Sc4CoCu2Ga (R-3m)

The starting structure is a calculated one from the Alexandria database (agm004797715).

Our DFT code relaxed the cell in r2SCAN, with our DFT code's soft PAW datasets, plane waves to 500 eV, Gaussian smearing of 0.1 eV. A copy was also relaxed with the hybrid HSE06 (our DFT code), PBEsol (our DFT code) and the machine-learned potential PET-OMat-S.

Computing times, on virtual CPUs of a shared AMD EPYC server
Method | k-points | One run
r2SCAN (our DFT code) | 10×10×10 | 2.1 min on 1 CPU
r2SCAN (VASP) | 10×10×10 | not given
PBEsol (our DFT code) | 10×10×10 | 64 s on 1 CPU
r2SCAN (our DFT code, second run) | 10×10×10 | 75 s on 1 CPU
HSE06 (our DFT code) | 8×8×8 | 43 s on 12 CPUs
PET-OMat-S | n/a | under 1 s on 1 CPU
PBEsol+DMFT (w2dynamics) | 8×8×8 | not given
One run is the wall time to compute the 8-atom cell from scratch, at fixed geometry with those k-points, plus any analysis of its bands, orbitals and charges, which differs between methods. DMFT's k-points and times are for primitive cells, which can have fewer atoms, and one run covers its bands and all the iterations of its loop.

The properties listed below are for a state with no moment on Co. HSE06 tends to make a metal's bands too wide and its moments too large, so a GGA is often nearer to measurement. The density of states is a broadened average over interpolated bands, and can be 20% or more from the value at the Fermi level itself. The k-mesh alone can make changes of about 3% in the density of states, so its trend here is hardly resolved.

data_Sc4CoCu2Ga
_symmetry_space_group_name_H-M 'R-3m'
_symmetry_Int_Tables_number 166
_cell_length_a 4.569
_cell_length_b 4.569
_cell_length_c 22.363
_cell_angle_alpha 90
_cell_angle_beta 90
_cell_angle_gamma 120
loop_
_atom_site_label
_atom_site_fract_x
_atom_site_fract_y
_atom_site_fract_z
Sc1 0 0 0.1186
Sc2 0 0 0.37
Co1 0 0 0
Cu1 0 0 0.2472
Ga1 0 0 0.5

Property | r2SCAN | HSE06 | PBEsol | PET-OMat-S
Formation energy (eV/atom) | −0.390 | −0.357 | −0.406 | −0.396
Volume per atom (Å³) | 16.84 | 17.08 | 16.41 | 17.11
Bulk modulus (GPa) | n/a | n/a | 103 | 91
Density of states at E_F (states/eV per atom) | 0.59 | 0.49 | 0.62 | n/a
Shear modulus (GPa) | n/a | n/a | 46 | 38
Debye temperature from elasticity (K) | n/a | n/a | 377 | 348
Highest phonon at Γ (cm⁻¹) | n/a | n/a | 256 | 246

It has no band gap in r2SCAN. It has none in HSE06 either. Dynamical mean-field theory (PBEsol+DMFT in w2dynamics; U = 7.3 eV and J = 0.88 eV on Co d) describes the paramagnet at 600 K. Such results depend on U and J. The paramagnet is a Fermi liquid. It has a mass enhancement of 1.0 and no large unscreened d moment.

At 0 K, PBEsol finds no imaginary vibration at the zone centre.